Relaxed structures: HfTaSSe3

Sheets with different numbers of (100) layers were taken from layered HfTaSSe3, stacked as in the bulk. Indices refer to the conventional cell of the ordered crystal (Cm). Each sheet stands free in vacuum, and its atoms and in-plane lattice relaxed.

A sheet of HfTaSSe3 (Cm), 1 layer, relaxed in PBE+D3(BJ):
6
Lattice="6.167 0 0 0 3.5481 0 0 0 16.2858" pbc="T T F"
Se 2.009 0 6.508
Se 5.173 1.774 6.499
Ta 6.152 0 8.148
Hf 3.104 1.774 8.172
S 4.161 0 9.619
Se 0.986 1.774 9.79

A sheet of HfTaSSe3 (Cm), 2 layers, relaxed in PBE+D3(BJ):
12
Lattice="6.1583 0 0 0 3.5385 0 0 0 22.3132" pbc="T T F"
Se 2.004 0 6.502
Se 5.165 1.769 6.491
Ta 6.141 0 8.152
Hf 3.104 1.769 8.161
S 4.154 0 9.62
Se 0.989 1.769 9.779
Se 2.083 0 12.533
Se 5.081 1.769 12.541
Hf 0.013 0 14.205
Ta 3.06 1.769 14.175
S 1.073 1.769 15.652
Se 4.061 0 15.827
